Relaxed structures: HfSnS2Se2

Biaxial strain was applied to HfSnS2Se2 in the (0001) plane. Positive strain is tensile. The atoms and the rest of the lattice relaxed, so that the only stress is the imposed one.

HfSnS2Se2 (P3m1), -1.2% biaxial strain in the (0001) plane, relaxed in PBE+D3(BJ) (GPAW):
{"group": "P3m1", "cell": {"a": 3.659, "c": 11.954}, "sites": [["Hf", "1a", 0, 0, 0.4888], ["S", "1b", "1/3", "2/3", 0.1333], ["S", "1c", "2/3", "1/3", 0.3711], ["Se", "1b", "1/3", "2/3", 0.6259], ["Se", "1c", "2/3", "1/3", 0.8718], ["Sn", "1a", 0, 0, 0.0091]]}

HfSnS2Se2 (P3m1), -2.4% biaxial strain in the (0001) plane, relaxed in PBE+D3(BJ) (GPAW):
{"group": "P3m1", "cell": {"a": 3.615, "c": 12.03}, "sites": [["Hf", "1a", 0, 0, 0.4889], ["S", "1b", "1/3", "2/3", 0.1338], ["S", "1c", "2/3", "1/3", 0.3702], ["Se", "1b", "1/3", "2/3", 0.6266], ["Se", "1c", "2/3", "1/3", 0.8714], ["Sn", "1a", 0, 0, 0.0091]]}

HfSnS2Se2 (P3m1), -3.6% biaxial strain in the (0001) plane, relaxed in PBE+D3(BJ) (GPAW):
{"group": "P3m1", "cell": {"a": 3.57, "c": 12.102}, "sites": [["Hf", "1a", 0, 0, 0.4889], ["S", "1b", "1/3", "2/3", 0.1344], ["S", "1c", "2/3", "1/3", 0.3692], ["Se", "1b", "1/3", "2/3", 0.6273], ["Se", "1c", "2/3", "1/3", 0.8711], ["Sn", "1a", 0, 0, 0.0092]]}

HfSnS2Se2 (P3m1), -3.6% biaxial strain in the (0001) plane, other dimensions held, relaxed in PBE+D3(BJ) (GPAW):
{"group": "P3m1", "cell": {"a": 3.57, "c": 11.873}, "sites": [["Hf", "1a", 0, 0, 0.4887], ["S", "1b", "1/3", "2/3", 0.1366], ["S", "1c", "2/3", "1/3", 0.367], ["Se", "1b", "1/3", "2/3", 0.6294], ["Se", "1c", "2/3", "1/3", 0.869], ["Sn", "1a", 0, 0, 0.0094]]}
